Relaxed structures from a DFT study of interstitial W in GaSb (F-43m)

They can include metastable forms and reference structures, such as a clean host or a free molecule. Learned potentials proposed many of the starting structures, and made any amorphous part.

A periodic cell (Ga64Sb64W), relaxed in r2SCAN+rVV10:
129
Lattice="-12.2093 0 12.2093 0 12.2093 12.2093 -12.2093 12.2093 0" pbc="T T T"
Ga -0.013 0.017 0.015
Ga -3.047 3.049 0.008
Ga -3.041 0.013 3.042
Ga -6.105 3.055 3.053
Ga -0.001 3.053 3.053
Ga -9.158 6.108 3.052
Ga -3.053 6.102 3.056
Ga -6.109 9.157 3.054
Ga -9.16 12.208 3.054
Sb -4.579 4.579 4.578
Sb -7.632 7.632 4.582
Sb -10.686 10.685 4.576
Sb -13.733 13.741 4.578
Ga -6.088 -0.001 6.089
Ga -9.158 3.053 6.106
Ga -3.052 3.056 6.105
Ga -12.209 6.106 6.104
Ga -6.104 6.102 6.104
Ga -9.16 9.158 6.102
Ga -3.054 9.157 6.108
Ga -12.211 12.207 6.102
Ga -6.107 12.207 6.106
Ga -9.174 15.262 6.092
Sb -7.632 4.581 7.63
Sb -10.68 7.631 7.63
Sb -4.582 7.632 7.632
Sb -13.736 10.679 7.625
Sb -7.631 10.679 7.631
Sb -16.792 13.742 7.627
Sb -10.682 13.731 7.629
Sb -13.738 16.793 7.631
Ga -15.27 12.202 9.143
Ga -12.21 15.258 9.147
Ga -9.18 0.003 9.18
Ga -12.212 3.057 9.157
Ga -6.107 3.054 9.156
Ga -9.159 6.101 9.158
Ga -3.053 6.108 9.158
Ga -12.208 9.156 9.154
Ga -6.102 9.158 9.159
Ga -9.155 12.206 9.155
Ga -3.052 12.206 9.159
Ga -6.086 15.262 9.177
Ga -9.156 18.313 9.159
Ga -12.205 21.388 9.185
Sb -10.685 4.578 10.684
Sb -13.734 7.629 10.678
Sb -7.63 7.631 10.679
Sb -16.803 10.667 10.662
Sb -10.684 10.687 10.684
Sb -4.575 10.685 10.687
Sb -19.845 13.741 10.682
Sb -13.741 13.733 10.677
Sb -7.627 13.732 10.681
Sb -16.787 16.789 10.683
Sb -10.668 16.787 10.666
Sb -13.737 19.847 10.682
Ga -9.158 3.055 12.211
Ga -12.209 6.101 12.209
Ga -6.105 6.106 12.208
Ga -15.271 9.147 12.203
Ga -9.155 9.155 12.207
Ga -18.327 12.197 12.199
Ga -12.212 12.209 12.21
Ga -6.103 12.206 12.21
Ga -15.264 15.256 12.208
Ga -9.148 15.258 12.208
Ga -12.196 18.323 12.196
Ga -6.099 18.304 12.204
Ga -15.263 21.363 12.212
Ga -9.188 21.391 12.209
Sb -13.735 4.579 13.739
Sb -16.793 7.63 13.742
Sb -10.678 7.63 13.734
Sb -19.848 10.682 13.738
Sb -13.738 10.678 13.733
Sb -7.627 10.679 13.736
Sb -22.892 13.742 13.741
Sb -16.797 13.728 13.727
Sb -10.678 13.733 13.739
Sb -4.58 13.739 13.735
Sb -19.84 16.792 13.734
Sb -13.725 16.79 13.723
Sb -7.631 16.792 13.738
Sb -16.79 19.843 13.738
Sb -10.685 19.848 13.738
Sb -13.736 22.893 13.736
Ga -12.21 9.147 15.263
Ga -15.262 12.208 15.258
Ga -9.146 12.202 15.267
Ga -18.322 15.254 15.259
Ga -12.21 15.257 15.262
Ga -21.374 18.299 15.269
Ga -15.255 18.317 15.254
Ga -18.29 21.383 15.272
Ga -12.214 21.364 15.266
Sb -13.738 7.63 16.795
Sb -16.787 10.686 16.787
Sb -10.669 10.665 16.796
Sb -19.844 13.733 16.791
Sb -13.729 13.727 16.795
Sb -7.628 13.739 16.792
Sb -22.895 16.786 16.787
Sb -16.782 16.784 16.781
Sb -10.684 16.789 16.786
Sb -19.823 19.837 16.762
Sb -13.74 19.844 16.791
Sb -16.773 22.915 16.774
Ga -12.2 12.197 18.325
Ga -15.26 15.255 18.32
Ga -24.41 18.304 18.31
Ga -18.3 18.295 18.302
Ga -21.358 21.361 18.322
Ga -15.275 21.381 18.294
Sb -13.735 10.679 19.846
Sb -16.79 13.732 19.844
Sb -10.682 13.74 19.845
Sb -19.826 16.754 19.829
Sb -13.737 16.794 19.84
Sb -16.771 19.841 19.826
Sb -19.855 22.943 19.837
Sb -22.926 19.855 19.854
W -19.852 19.866 19.853
Ga -15.274 18.301 21.375
Ga -18.342 21.371 21.356
Sb -13.739 13.74 22.892
Sb -16.782 16.783 22.905
Sb -19.859 19.855 22.934
Sb -22.912 22.918 22.912

A periodic cell (Ga27Sb27W, charge +1, net moment 1 μB), relaxed in r2SCAN+rVV10 with forces of up to 0.17 eV/Å left:
55
Lattice="9.157 0 -9.157 0 9.157 -9.157 9.157 9.157 0" pbc="T T T"
Sb 10.655 10.73 -16.764
Sb 13.741 13.777 -16.766
Sb 16.768 16.774 -16.746
Ga 6.116 9.164 -15.2
Ga 12.119 9.213 -15.2
Ga 12.24 15.309 -15.196
Sb 17.02 13.463 -13.985
Sb 10.631 7.611 -13.727
Sb 7.637 10.722 -13.736
Sb 13.73 10.7 -13.724
Sb 10.689 13.764 -13.729
Sb 13.901 16.685 -13.602
Ga 15.574 14.991 -12.498
Ga 12.2 6.116 -12.213
Ga 9.096 9.153 -12.217
Ga 15.249 9.152 -12.212
Ga 12.216 12.262 -12.198
Ga 2.992 9.172 -12.087
Sb 7.518 7.525 -10.819
Sb 13.867 13.86 -10.82
Sb 10.647 4.607 -10.705
Sb 13.725 7.637 -10.688
W 4.524 7.657 -10.679
Sb 10.691 10.665 -10.717
Sb 16.759 10.703 -10.695
Sb 4.531 10.814 -10.678
Sb 7.61 13.747 -10.688
Sb 10.545 16.8 -10.614
Ga 6.092 3.107 -9.166
Ga 9.104 6.127 -9.171
Ga 15.257 6.121 -9.161
Ga 5.959 9.161 -9.167
Ga 12.202 9.156 -9.158
Ga 9.135 12.17 -9.231
Ga 9.082 0.071 -9.074
Ga 12.148 3.135 -9.102
Ga 2.998 6.172 -9.113
Sb 7.619 10.591 -7.728
Sb 10.745 13.639 -7.718
Sb 7.628 4.589 -7.63
Sb 10.694 7.611 -7.645
Sb 13.762 10.663 -7.646
Sb 4.506 7.646 -7.519
Ga 6.066 12.107 -6.217
Ga 9.263 15.229 -6.222
Ga 9.155 3.098 -6.084
Ga 6.109 6.082 -6.1
Ga 9.141 9.106 -6.137
Ga 12.257 12.161 -6.109
Sb 4.552 4.588 -4.589
Sb 7.609 7.633 -4.582
Sb 10.737 10.579 -4.613
Ga 6.107 3.084 -3.085
Ga 9.13 6.089 -3.077
Ga 0.098 2.942 -3.038

A periodic cell (Ga64Sb64W, charge +1, net moment 1 μB), relaxed in r2SCAN+rVV10:
129
Lattice="-12.2093 0 12.2093 0 12.2093 12.2093 -12.2093 12.2093 0" pbc="T T T"
Ga -9.189 9.177 0.104
W -7.652 7.652 1.547
Ga -6.106 3.085 3.043
Ga -0.014 3.058 3.047
Ga -3.103 6.105 3.035
Ga -9.198 6.171 3.096
Ga -12.255 9.191 3.113
Ga -6.206 9.181 3.09
Ga -9.203 12.251 3.101
Sb -4.568 4.564 4.584
Sb -10.705 10.703 4.601
Sb -13.738 13.735 4.575
Sb -7.662 7.632 4.691
Ga -6.073 6.064 6.123
Ga -3.036 9.114 6.098
Ga -6.102 12.146 6.051
Ga -12.226 12.224 6.127
Ga -15.253 15.248 6.113
Ga -9.153 15.268 6.125
Ga -12.202 18.289 6.097
Ga -9.22 9.192 6.152
Sb -7.631 4.57 7.633
Sb -10.707 7.61 7.642
Sb -4.576 7.626 7.636
Sb -13.738 10.674 7.635
Sb -7.625 10.682 7.63
Sb -16.791 13.734 7.63
Sb -10.68 13.736 7.64
Sb -13.737 16.787 7.632
Ga -15.25 12.216 9.145
Ga -3.038 12.178 9.141
Ga -6.111 15.173 9.078
Ga -12.204 21.323 9.139
Ga -9.154 6.098 9.158
Ga -18.308 9.137 9.204
Ga -12.231 9.141 9.171
Ga -6.108 9.146 9.159
Ga -9.156 12.207 9.162
Ga -18.317 15.255 9.158
Ga -12.221 15.251 9.153
Ga -15.268 18.302 9.16
Ga -9.142 18.314 9.209
Sb -10.681 4.569 10.679
Sb -13.755 7.61 10.691
Sb -7.628 7.622 10.683
Sb -16.774 10.691 10.668
Sb -10.677 10.667 10.672
Sb -4.574 10.675 10.677
Sb -19.843 13.732 10.679
Sb -13.736 13.733 10.688
Sb -7.628 13.735 10.691
Sb -16.788 16.778 10.681
Sb -10.691 16.776 10.674
Sb -13.742 19.834 10.679
Ga -12.204 6.095 12.204
Ga -15.307 9.14 12.202
Ga -9.154 9.146 12.207
Ga -18.28 12.225 12.175
Ga -12.202 12.192 12.189
Ga -6.1 12.196 12.205
Ga -2.973 15.17 12.217
Ga -21.364 15.256 12.21
Ga -15.267 15.255 12.21
Ga -9.15 15.293 12.207
Ga -18.309 18.304 12.205
Ga -12.231 18.274 12.179
Ga -15.263 21.355 12.209
Ga -12.152 24.35 12.205
Sb -16.888 7.543 13.634
Sb -7.544 16.873 13.645
Sb -13.749 4.587 13.728
Sb -10.678 7.621 13.731
Sb -13.73 10.651 13.71
Sb -7.626 10.674 13.73
Sb -19.852 10.791 13.748
Sb -22.907 13.738 13.725
Sb -16.785 13.734 13.739
Sb -10.663 13.723 13.716
Sb -4.585 13.734 13.734
Sb -19.836 16.784 13.731
Sb -13.741 16.779 13.737
Sb -16.787 19.833 13.732
Sb -13.737 22.892 13.729
Sb -10.793 19.839 13.764
Ga -15.249 12.182 15.221
Ga -12.211 15.225 15.225
Ga -12.206 9.14 15.255
Ga -9.148 12.197 15.255
Ga -3.056 12.207 15.262
Ga -18.317 15.257 15.261
Ga -21.363 18.303 15.258
Ga -15.263 18.309 15.259
Ga -18.313 21.354 15.258
Sb -16.765 10.622 16.74
Sb -10.634 16.725 16.74
Sb -13.733 7.603 16.766
Sb -10.673 10.667 16.777
Sb -19.831 13.74 16.806
Sb -13.728 13.704 16.768
Sb -7.608 13.721 16.769
Sb -22.884 16.773 16.783
Sb -16.784 16.779 16.784
Sb -19.837 19.831 16.784
Sb -13.744 19.819 16.811
Sb -16.774 22.871 16.78
Ga -12.199 12.185 18.301
Ga -15.251 15.234 18.284
Ga -9.121 15.222 18.315
Ga -18.308 18.305 18.309
Ga -12.148 18.287 18.253
Ga -21.36 21.349 18.311
Ga -15.272 21.348 18.336
Ga -18.287 24.398 18.305
Sb -13.722 10.655 19.824
Sb -16.767 13.668 19.78
Sb -10.663 13.703 19.832
Sb -13.668 16.745 19.772
Sb -22.871 19.813 19.839
Sb -19.814 22.858 19.834
Sb -19.831 16.799 19.856
Sb -16.793 19.82 19.861
Ga -15.179 18.286 21.285
Ga -12.18 15.232 21.355
Ga -21.326 24.389 21.351
Sb -16.614 16.593 22.721
Sb -13.674 13.666 22.874
Sb -22.84 22.826 22.869
Sb -19.741 19.749 22.991
Ga -18.104 18.097 24.207

A periodic cell (Ga64Sb64W, charge +1, net moment 1 μB), relaxed in r2SCAN+rVV10:
129
Lattice="-12.2093 0 12.2093 0 12.2093 12.2093 -12.2093 12.2093 0" pbc="T T T"
Ga -9.161 9.159 0
Ga -12.211 9.165 3.051
Sb -4.575 4.58 4.573
Sb -7.619 7.626 4.561
Sb -10.68 10.687 4.575
Sb -13.734 13.736 4.573
Ga -3.048 3.049 6.099
Ga -6.099 6.102 6.096
Ga -15.26 9.175 6.121
Ga -9.143 9.154 6.08
Ga -12.206 12.213 6.1
Ga -9.169 15.264 6.115
Sb -7.622 4.575 7.622
Sb -10.663 7.59 7.575
Sb -4.563 7.626 7.618
Sb -13.73 10.706 7.644
Sb -7.567 10.675 7.565
Sb -16.775 13.729 7.626
Sb -10.693 13.738 7.642
Sb -13.715 16.775 7.621
Ga -9.148 6.098 9.146
Ga -12.214 9.096 9.087
Ga -6.084 9.153 9.141
Ga -9.08 12.216 9.078
Ga -18.311 15.241 9.143
Ga -15.231 18.309 9.135
Ga -12.211 3.054 9.159
Ga -15.256 6.125 9.168
Ga -0.001 9.16 9.16
Ga -15.259 12.218 9.193
Ga -12.209 15.261 9.196
Ga -6.119 15.264 9.169
Sb -10.521 10.534 10.52
Sb -10.679 4.584 10.678
Sb -7.577 7.59 10.663
Sb -13.727 7.652 10.696
Sb -16.796 10.68 10.671
Sb -4.578 10.687 10.678
Sb -19.846 13.741 10.679
Sb -7.646 13.738 10.693
Sb -16.739 16.747 10.659
Sb -10.677 16.804 10.674
Sb -13.741 19.849 10.678
Sb -13.657 13.665 10.764
Ga -12.014 12.036 12.011
Ga -15.261 3.053 12.207
Ga -9.161 3.054 12.21
Ga -12.207 6.102 12.206
Ga -9.09 9.096 12.214
Ga -15.253 9.205 12.208
Ga -3.054 9.166 12.21
Ga -18.336 12.178 12.177
Ga -6.102 12.214 12.205
Ga -9.202 15.261 12.208
Ga -18.265 18.272 12.201
Ga -12.181 18.342 12.177
Ga -15.289 15.294 12.3
Sb -13.647 10.782 13.643
Sb -13.733 4.579 13.732
Sb -16.766 7.635 13.716
Sb -10.698 7.651 13.726
Sb -19.846 10.684 13.735
Sb -7.645 10.707 13.729
Sb -22.895 13.739 13.732
Sb -10.771 13.667 13.657
Sb -4.574 13.736 13.733
Sb -16.899 13.761 13.745
Sb -19.849 16.81 13.722
Sb -7.624 16.773 13.713
Sb -13.752 16.901 13.748
Sb -10.681 19.847 13.738
Sb -16.805 19.86 13.725
Sb -13.732 22.898 13.731
W -13.76 13.749 13.759
Ga -18.308 9.142 15.225
Ga -12.213 9.206 15.25
Ga -9.137 18.308 15.228
Ga -12.208 3.053 15.26
Ga -15.257 6.104 15.255
Ga -9.169 6.126 15.254
Ga -6.122 9.176 15.258
Ga -21.368 12.216 15.257
Ga -9.196 12.22 15.256
Ga -3.051 12.207 15.259
Ga -15.3 12.304 15.297
Ga -18.357 15.32 15.308
Ga -12.303 15.299 15.294
Ga -6.101 15.258 15.255
Ga -15.309 18.371 15.307
Sb -16.737 10.657 16.737
Sb -10.658 16.749 16.741
Sb -13.717 7.635 16.764
Sb -10.675 10.682 16.793
Sb -19.847 13.737 16.797
Sb -7.628 13.728 16.774
Sb -22.883 16.79 16.778
Sb -16.812 16.826 16.806
Sb -19.849 19.855 16.782
Sb -13.727 19.859 16.804
Sb -16.785 22.891 16.784
Sb -13.752 13.764 16.899
Ga -15.227 9.142 18.307
Ga -18.254 12.216 18.253
Ga -12.18 12.18 18.333
Ga -9.144 15.24 18.311
Ga -24.401 18.312 18.302
Ga -18.338 18.343 18.333
Ga -12.203 18.272 18.265
Ga -21.365 21.364 18.324
Ga -18.31 24.408 18.308
Ga -15.315 15.325 18.356
Sb -13.736 10.684 19.845
Sb -16.799 13.739 19.847
Sb -10.681 13.741 19.844
Sb -19.844 16.789 19.843
Sb -13.725 16.809 19.848
Sb -22.897 19.845 19.841
Sb -16.785 19.851 19.846
Sb -19.843 22.899 19.84
Ga -15.26 12.216 21.366
Ga -9.16 12.208 21.368
Ga -21.36 18.324 21.358
Ga -18.326 21.362 21.361
Sb -13.734 13.739 22.894
Sb -16.78 16.789 22.884
Sb -19.843 19.844 22.895
Sb -22.891 22.893 22.89
Ga -12.206 12.208 24.413
Ga -18.305 18.312 24.4

A periodic cell (Ga27Sb27W, charge +1, net moment 1 μB), relaxed in r2SCAN+rVV10:
55
Lattice="9.157 0 -9.157 0 9.157 -9.157 9.157 9.157 0" pbc="T T T"
Ga 15.237 15.295 -18.252
Sb 10.69 10.709 -16.776
Sb 13.737 13.721 -16.765
Sb 16.777 16.822 -16.776
Ga 9.158 12.224 -15.241
Ga 12.248 15.285 -15.248
Ga 18.254 15.293 -15.236
Sb 13.818 10.541 -13.817
Sb 10.668 7.633 -13.718
Sb 7.631 10.701 -13.738
Sb 10.774 13.699 -13.716
Sb 16.764 13.719 -13.736
Sb 13.748 16.824 -13.744
Ga 12.361 12.133 -12.338
Ga 9.159 3.063 -12.208
Ga 12.204 6.102 -12.206
Ga 9.152 9.199 -12.207
Ga 15.25 15.281 -12.242
Ga 9.171 15.272 -12.142
Sb 13.726 13.707 -10.751
Sb 10.682 4.581 -10.682
Sb 7.642 7.623 -10.699
Sb 13.719 7.63 -10.673
Sb 4.583 10.695 -10.675
Sb 16.771 10.705 -10.698
Sb 10.718 10.77 -10.716
W 10.673 13.759 -10.685
Sb 10.676 16.902 -10.681
Sb 7.567 13.731 -10.626
Ga 12.21 3.064 -9.157
Ga 9.161 6.103 -9.159
Ga 6.08 9.11 -9.196
Ga 12.216 9.198 -9.152
Ga 15.247 12.214 -9.153
Ga 12.132 15.262 -9.18
Ga 9.119 0.055 -9.122
Ga 9.071 12.228 -9.076
Sb 4.556 7.572 -7.668
Sb 7.636 4.582 -7.637
Sb 10.704 7.622 -7.645
Sb 7.625 10.584 -7.631
Sb 13.741 10.697 -7.627
Sb 10.624 13.724 -7.567
Ga 6.11 0.026 -6.102
Ga 3.067 3.039 -6.098
Ga 6.1 6.08 -6.111
Ga 3.015 9.099 -6.149
Ga 9.198 9.111 -6.087
Ga 6.133 12.178 -6.131
Sb 4.572 4.583 -4.574
Sb 7.663 7.568 -4.574
Sb 10.672 10.694 -4.585
Ga 3.082 0.041 -3.083
Ga 6.1 3.041 -3.066
Ga 6.152 9.091 -3.022

A periodic cell (Ga27Sb27W, charge +3, net moment 3 μB), relaxed in HSE06:
55
Lattice="9.157 0 -9.157 0 9.157 -9.157 9.157 9.157 0" pbc="T T T"
Sb 10.658 10.655 -16.815
Sb 13.723 13.716 -16.794
Sb 16.781 16.787 -16.803
W 13.722 13.684 -13.755
Sb 10.684 7.607 -13.741
Sb 7.614 10.692 -13.739
Sb 13.721 10.663 -13.746
Sb 10.681 13.719 -13.747
Sb 16.775 13.723 -13.743
Sb 13.725 16.794 -13.749
Ga 9.143 9.143 -12.274
Ga 6.152 6.181 -12.158
Ga 12.121 12.129 -12.139
Sb 10.682 4.569 -10.704
Sb 13.721 7.606 -10.705
Sb 4.574 10.689 -10.703
Sb 16.794 10.655 -10.678
Sb 7.613 13.722 -10.703
Sb 13.725 13.714 -10.699
Sb 10.672 16.787 -10.691
Sb 7.672 7.67 -10.638
Sb 10.62 10.616 -10.647
Ga 9.145 6.032 -9.168
Ga 6.038 9.145 -9.168
Ga 12.25 9.144 -9.169
Ga 9.145 12.243 -9.167
Ga 15.287 12.16 -9.16
Ga 12.166 15.28 -9.163
Ga 9.148 18.281 -9.168
Sb 10.618 7.668 -7.7
Sb 7.665 10.618 -7.69
Sb 7.611 4.567 -7.631
Sb 4.57 7.605 -7.631
Sb 13.716 10.687 -7.635
Sb 10.678 13.721 -7.635
Ga 12.139 6.187 -6.177
Ga 3.004 9.133 -6.155
Ga 6.18 12.134 -6.185
Ga 9.146 3.007 -6.149
Ga 6.087 6.079 -6.107
Ga 9.147 9.143 -6.066
Ga 15.286 9.167 -6.149
Ga 12.206 12.21 -6.108
Ga 9.155 15.284 -6.149
Sb 4.567 4.57 -4.592
Sb 7.609 7.608 -4.595
Sb 10.677 10.688 -4.6
Ga 6.085 3.055 -3.072
Ga 3.051 6.079 -3.071
Ga 9.142 6.129 -3.027
Ga 6.134 9.134 -3.023
Ga 12.166 9.166 -3.034
Ga 9.153 12.161 -3.028
Ga 3.007 3.004 -0.016
Ga 6.128 6.126 -0.015

A periodic cell (Ga27Sb27W, charge +2, net moment 2 μB), relaxed in HSE06:
55
Lattice="9.157 0 -9.157 0 9.157 -9.157 9.157 9.157 0" pbc="T T T"
Sb 10.663 10.66 -16.808
Sb 13.75 13.692 -16.768
Sb 16.779 16.792 -16.8
Ga 9.161 12.177 -15.292
W 13.718 13.736 -13.751
Sb 16.794 13.697 -13.772
Sb 13.717 16.889 -13.752
Sb 10.686 7.613 -13.747
Sb 7.626 10.701 -13.736
Sb 13.725 10.713 -13.749
Sb 10.702 13.698 -13.725
Ga 9.117 9.111 -12.264
Ga 15.221 15.295 -12.253
Ga 12.124 12.128 -12.114
Sb 10.683 4.563 -10.699
Sb 7.615 7.597 -10.695
Sb 13.73 7.612 -10.704
Sb 10.611 10.588 -10.654
Sb 4.577 10.7 -10.689
Sb 16.788 10.66 -10.683
Sb 7.62 13.728 -10.693
Sb 13.695 13.691 -10.682
Sb 10.669 16.792 -10.691
Ga 9.134 6.045 -9.181
Ga 6.049 9.113 -9.194
Ga 12.237 9.124 -9.157
Ga 3.022 12.177 -9.154
Ga 9.145 12.216 -9.171
Ga 15.28 12.17 -9.165
Ga 12.172 15.279 -9.167
Ga 9.146 18.291 -9.166
Sb 10.642 7.615 -7.676
Sb 7.662 10.588 -7.703
Sb 7.617 4.563 -7.631
Sb 4.564 7.612 -7.628
Sb 13.71 10.693 -7.646
Sb 10.669 13.727 -7.646
Ga 6.135 0.04 -6.156
Ga 6.211 12.13 -6.182
Ga 6.092 6.084 -6.11
Ga 12.203 6.197 -6.112
Ga 9.161 9.122 -6.082
Ga 3.024 9.156 -6.132
Ga 12.201 12.218 -6.114
Ga 9.15 15.281 -6.143
Sb 4.567 4.574 -4.591
Sb 7.613 7.611 -4.588
Sb 10.667 10.693 -4.605
Ga 6.091 3.062 -3.066
Ga 3.048 6.085 -3.065
Ga 2.998 0.041 -3.022
Ga 9.157 6.117 -3.041
Ga 6.115 9.156 -3.046
Ga 9.149 12.168 -3.035
Ga 6.116 6.116 0.001

A periodic cell (Ga27Sb27W, charge +1, net moment 1 μB), relaxed in HSE06:
55
Lattice="9.157 0 -9.157 0 9.157 -9.157 9.157 9.157 0" pbc="T T T"
Ga 12.215 12.225 -18.287
Sb 10.685 10.703 -16.789
Sb 13.825 13.698 -16.751
Sb 16.799 16.817 -16.795
Ga 12.206 9.199 -15.26
Ga 12.21 15.281 -15.203
Sb 10.695 7.624 -13.755
Sb 13.772 10.775 -13.77
Sb 16.759 13.704 -13.807
Sb 7.631 10.698 -13.73
Sb 10.629 13.729 -13.682
W 13.722 13.775 -13.733
Sb 13.731 16.89 -13.734
Ga 9.133 9.114 -12.251
Ga 15.266 9.198 -12.205
Ga 18.293 12.218 -12.21
Ga 9.138 15.295 -12.154
Ga 15.195 15.271 -12.218
Ga 12.126 12.22 -12.128
Sb 10.694 4.573 -10.693
Sb 7.617 7.582 -10.71
Sb 13.758 7.622 -10.696
Sb 10.677 10.586 -10.682
Sb 4.579 10.707 -10.673
Sb 16.792 10.699 -10.681
Sb 7.636 13.726 -10.662
Sb 10.669 16.82 -10.669
Sb 13.682 13.725 -10.629
Ga 9.158 0.028 -9.152
Ga 6.117 3.039 -9.153
Ga 9.153 6.069 -9.164
Ga 6.065 9.103 -9.2
Ga 9.188 12.18 -9.186
Ga 12.252 9.115 -9.141
Ga 6.14 15.277 -9.139
Ga 12.155 15.293 -9.137
Sb 7.718 10.541 -7.718
Sb 7.62 4.579 -7.621
Sb 4.564 7.633 -7.614
Sb 10.707 7.577 -7.635
Sb 13.727 10.696 -7.633
Sb 10.662 13.726 -7.635
Ga 6.257 12.115 -6.239
Ga 6.134 0.034 -6.134
Ga 9.155 3.042 -6.117
Ga 3.049 3.062 -6.105
Ga 6.097 6.103 -6.098
Ga 9.204 9.095 -6.072
Ga 9.142 15.275 -6.134
Sb 4.577 4.578 -4.578
Sb 7.615 7.633 -4.567
Sb 10.67 10.704 -4.584
Ga 3.057 6.103 -3.056
Ga 3.015 0.043 -3.018
Ga 6.106 3.063 -3.049

A periodic cell (Ga27Sb27W), relaxed in HSE06:
55
Lattice="9.157 0 -9.157 0 9.157 -9.157 9.157 9.157 0" pbc="T T T"
Sb 10.679 10.747 -16.742
Sb 13.685 13.765 -16.72
Sb 16.729 16.888 -16.733
Ga 9.047 6.226 -15.156
Ga 9.211 12.3 -15.147
Ga 12.165 15.258 -15.131
Sb 14.165 10.286 -14.164
Sb 10.676 7.702 -13.696
Sb 7.631 10.75 -13.7
Sb 16.715 13.765 -13.694
Sb 13.713 16.854 -13.719
Sb 10.937 13.54 -13.487
Ga 12.695 11.739 -12.696
Ga 9.133 3.093 -12.198
Ga 12.194 6.131 -12.2
Ga 9.199 9.288 -12.15
Ga 15.126 15.257 -12.17
Ga 9.106 15.267 -12.079
Sb 10.926 10.946 -10.933
Sb 13.486 13.547 -10.929
Sb 10.661 4.619 -10.667
Sb 7.634 7.639 -10.73
Sb 13.684 7.709 -10.684
Sb 4.55 10.719 -10.674
Sb 16.731 10.748 -10.686
Sb 7.474 13.835 -10.552
W 10.566 13.796 -10.6
Sb 10.602 16.918 -10.626
Ga 6.082 9.132 -9.227
Ga 12.143 9.293 -9.202
Ga 15.14 12.295 -9.209
Ga 9.079 0.116 -9.086
Ga 12.195 3.091 -9.141
Ga 9.127 6.139 -9.135
Ga 9.105 12.291 -9.121
Ga 12.051 15.261 -9.137
Ga 15.14 6.237 -9.045
Sb 4.576 7.517 -7.747
Sb 7.712 10.613 -7.732
Sb 7.633 4.55 -7.639
Sb 10.721 7.638 -7.642
Sb 13.698 10.742 -7.63
Sb 10.553 13.819 -7.489
Ga 6.264 12.242 -6.27
Ga 3.028 9.041 -6.245
Ga 6.065 0.108 -6.059
Ga 6.096 6.057 -6.119
Ga 9.214 9.135 -6.101
Ga 12.171 12.239 -6.102
Sb 4.551 4.591 -4.56
Sb 7.724 7.518 -4.604
Sb 10.656 10.717 -4.561
Ga 3.023 0.03 -3.037
Ga 6.101 3.091 -3.019
Ga 6.246 9.033 -3.032

A periodic cell (Ga27Sb27W, charge -1, net moment 1 μB), relaxed in HSE06:
55
Lattice="9.157 0 -9.157 0 9.157 -9.157 9.157 9.157 0" pbc="T T T"
Sb 10.682 10.761 -16.73
Sb 13.683 13.786 -16.717
Sb 16.723 16.913 -16.724
Ga 9.046 6.232 -15.159
Ga 9.213 12.301 -15.124
Ga 12.143 15.242 -15.111
Sb 14.218 10.237 -14.216
Sb 10.665 7.712 -13.695
Sb 7.632 10.741 -13.689
Sb 16.714 13.785 -13.686
Sb 13.701 16.856 -13.71
Sb 10.965 13.494 -13.463
Ga 12.725 11.654 -12.733
Ga 9.13 3.106 -12.194
Ga 12.201 6.146 -12.204
Ga 15.106 15.245 -12.156
Ga 9.216 9.301 -12.118
Ga 9.137 15.255 -12.083
Sb 13.469 13.499 -10.961
Sb 10.938 10.993 -10.938
Sb 10.66 4.638 -10.662
Sb 7.625 7.635 -10.737
Sb 13.688 7.719 -10.671
Sb 4.551 10.729 -10.672
Sb 16.724 10.762 -10.682
Sb 7.489 13.84 -10.555
W 10.588 13.754 -10.627
Sb 10.597 16.933 -10.624
Ga 6.079 9.13 -9.222
Ga 12.108 9.298 -9.219
Ga 15.117 12.296 -9.21
Ga 12.045 15.244 -9.171
Ga 9.078 0.134 -9.081
Ga 12.196 3.104 -9.136
Ga 9.115 6.148 -9.12
Ga 9.114 12.275 -9.129
Ga 15.149 6.242 -9.046
Sb 4.563 7.505 -7.764
Sb 7.703 10.625 -7.723
Sb 7.629 4.537 -7.634
Sb 10.73 7.636 -7.628
Sb 13.682 10.735 -7.636
Sb 10.551 13.826 -7.499
Ga 3.027 9.032 -6.253
Ga 6.259 12.263 -6.263
Ga 6.049 0.115 -6.05
Ga 6.096 6.066 -6.122
Ga 9.208 9.135 -6.098
Ga 12.165 12.248 -6.112
Sb 4.551 4.592 -4.561
Sb 7.735 7.512 -4.594
Sb 10.653 10.73 -4.561
Ga 3.017 0.043 -3.033
Ga 6.108 3.099 -3.015
Ga 6.255 9.029 -3.028

A periodic cell (Ga27Sb27W, charge +4), relaxed in HSE06:
55
Lattice="9.157 0 -9.157 0 9.157 -9.157 9.157 9.157 0" pbc="T T T"
Sb 10.767 10.696 -16.764
Sb 13.772 13.686 -16.815
Sb 16.801 16.728 -16.804
Sb 13.787 10.629 -13.784
Sb 16.812 13.692 -13.77
Sb 13.825 16.742 -13.836
Sb 10.712 7.59 -13.736
Sb 7.684 10.696 -13.676
Sb 10.737 13.669 -13.708
Ga 6.222 6.117 -12.233
Ga 9.194 9.097 -12.235
Ga 3.069 9.152 -12.221
Ga 12.234 12.011 -12.218
W 12.227 15.286 -12.221
Sb 16.768 10.69 -10.769
Sb 10.703 4.561 -10.704
Sb 7.652 7.644 -10.663
Sb 13.739 7.585 -10.714
Sb 4.601 10.645 -10.688
Sb 10.67 10.627 -10.664
Sb 7.633 13.686 -10.677
Sb 13.716 13.658 -10.733
Sb 10.601 16.739 -10.633
Ga 9.2 6.084 -9.198
Ga 12.243 9.093 -9.193
Ga 6.138 9.17 -9.155
Ga 9.175 12.189 -9.17
Ga 6.222 2.995 -9.063
Ga 3.054 6.125 -9.067
Ga 9.035 0.196 -9.022
Sb 10.669 7.639 -7.652
Sb 13.679 10.689 -7.676
Sb 7.65 4.644 -7.64
Sb 4.627 7.649 -7.639
Sb 7.653 10.692 -7.645
Sb 10.677 13.696 -7.638
Ga 6.269 0.199 -6.257
Ga 9.088 3.006 -6.203
Ga 12.248 6.115 -6.23
Ga 3.067 3.049 -6.088
Ga 0.032 6.102 -6.099
Ga 6.088 6.083 -6.094
Ga 3.053 9.1 -6.096
Ga 9.164 9.162 -6.134
Ga 6.128 12.187 -6.123
Sb 4.587 4.559 -4.588
Sb 7.639 7.64 -4.632
Sb 10.691 10.646 -4.602
Ga 0.046 3.046 -3.063
Ga 6.085 3.044 -3.069
Ga 3.067 6.061 -3.068
Ga 9.055 6.114 -3.052
Ga 6.101 9.094 -3.055
Ga 3.064 3.045 -0.047
Ga 6.103 6.095 -0.033
